Relaxed structures: WC

Shear strain was applied to WC between [1-100] and [11-20]. The strain is the decrease of the right angle between them, in hundredths of a radian. Only the atoms relaxed in the strained cells.

WC (P-6m2), +1.2% shear strain between [1-100] and [11-20], relaxed in r2SCAN (our DFT code):
{"group": "Pm", "cell": {"a": 2.897, "b": 2.837, "c": 2.912, "beta": 119.48}, "sites": [["C", "1a", 0.6666, 0, 0.3339], ["W", "1b", 0, 0.5, 0.9994]]}

WC (P-6m2), +1.2% shear strain between [1-100] and [11-20], relaxed in PBEsol (our DFT code):
{"group": "Pm", "cell": {"a": 2.883, "b": 2.828, "c": 2.898, "beta": 119.48}, "sites": [["C", "1a", 0.6666, 0, 0.3341], ["W", "1b", 0, 0.5, 0.9992]]}

WC (P-6m2), +1.2% shear strain between [1-100] and [11-20], relaxed in WC (GPAW):
{"group": "Pm", "cell": {"a": 2.888, "b": 2.831, "c": 2.903, "beta": 119.48}, "sites": [["C", "1a", 0.6666, 0, 0.3341], ["W", "1b", 0, 0.5, 0.9993]]}

WC (P-6m2), +1.2% shear strain between [1-100] and [11-20], relaxed in SCAN (VASP):
{"group": "Pm", "cell": {"a": 2.882, "b": 2.827, "c": 2.897, "beta": 119.48}, "sites": [["C", "1a", 0.6666, 0, 0.334], ["W", "1b", 0, 0.5, 0.9993]]}

WC (P-6m2), +1.2% shear strain between [1-100] and [11-20], relaxed in rev-vdW-DF2 (CP2K):
{"group": "Pm", "cell": {"a": 2.893, "b": 2.837, "c": 2.908, "beta": 119.48}, "sites": [["C", "1a", 0.6666, 0, 0.334], ["W", "1b", 0, 0.5, 0.9993]]}

WC (P-6m2), +2.4% shear strain between [1-100] and [11-20], relaxed in r2SCAN (our DFT code):
{"group": "Pm", "cell": {"a": 2.882, "b": 2.837, "c": 2.912, "beta": 118.97}, "sites": [["C", "1a", 0.6666, 0, 0.3345], ["W", "1b", 0.0001, 0.5, 0.9989]]}

WC (P-6m2), +2.4% shear strain between [1-100] and [11-20], relaxed in PBEsol (our DFT code):
{"group": "Pm", "cell": {"a": 2.868, "b": 2.828, "c": 2.898, "beta": 118.97}, "sites": [["C", "1a", 0.6666, 0, 0.3348], ["W", "1b", 0.0001, 0.5, 0.9985]]}

WC (P-6m2), +2.4% shear strain between [1-100] and [11-20], relaxed in WC (GPAW):
{"group": "Pm", "cell": {"a": 2.873, "b": 2.831, "c": 2.903, "beta": 118.97}, "sites": [["C", "1a", 0.6666, 0, 0.3348], ["W", "1b", 0.0001, 0.5, 0.9986]]}

WC (P-6m2), +2.4% shear strain between [1-100] and [11-20], relaxed in SCAN (VASP):
{"group": "Pm", "cell": {"a": 2.867, "b": 2.827, "c": 2.897, "beta": 118.97}, "sites": [["C", "1a", 0.6666, 0, 0.3347], ["W", "1b", 0.0001, 0.5, 0.9986]]}

WC (P-6m2), +2.4% shear strain between [1-100] and [11-20], relaxed in rev-vdW-DF2 (CP2K):
{"group": "Pm", "cell": {"a": 2.878, "b": 2.837, "c": 2.908, "beta": 118.97}, "sites": [["C", "1a", 0.6666, 0, 0.3347], ["W", "1b", 0.0001, 0.5, 0.9987]]}

WC (P-6m2), +3.6% shear strain between [1-100] and [11-20], relaxed in r2SCAN (our DFT code):
{"group": "Pm", "cell": {"a": 2.867, "b": 2.837, "c": 2.912, "beta": 118.44}, "sites": [["C", "1a", 0.6665, 0, 0.3351], ["W", "1b", 0.0002, 0.5, 0.9983]]}

WC (P-6m2), +3.6% shear strain between [1-100] and [11-20], relaxed in PBEsol (our DFT code):
{"group": "Pm", "cell": {"a": 2.853, "b": 2.828, "c": 2.899, "beta": 118.44}, "sites": [["C", "1a", 0.6665, 0, 0.3354], ["W", "1b", 0.0002, 0.5, 0.9979]]}

WC (P-6m2), +3.6% shear strain between [1-100] and [11-20], relaxed in WC (GPAW):
{"group": "Pm", "cell": {"a": 2.858, "b": 2.831, "c": 2.903, "beta": 118.44}, "sites": [["C", "1a", 0.6665, 0, 0.3354], ["W", "1b", 0.0002, 0.5, 0.9979]]}

WC (P-6m2), +3.6% shear strain between [1-100] and [11-20], relaxed in SCAN (VASP):
{"group": "Pm", "cell": {"a": 2.852, "b": 2.827, "c": 2.897, "beta": 118.44}, "sites": [["C", "1a", 0.6665, 0, 0.3354], ["W", "1b", 0.0002, 0.5, 0.998]]}

WC (P-6m2), +3.6% shear strain between [1-100] and [11-20], relaxed in rev-vdW-DF2 (CP2K):
{"group": "Pm", "cell": {"a": 2.863, "b": 2.837, "c": 2.909, "beta": 118.44}, "sites": [["C", "1a", 0.6665, 0, 0.3353], ["W", "1b", 0.0002, 0.5, 0.998]]}
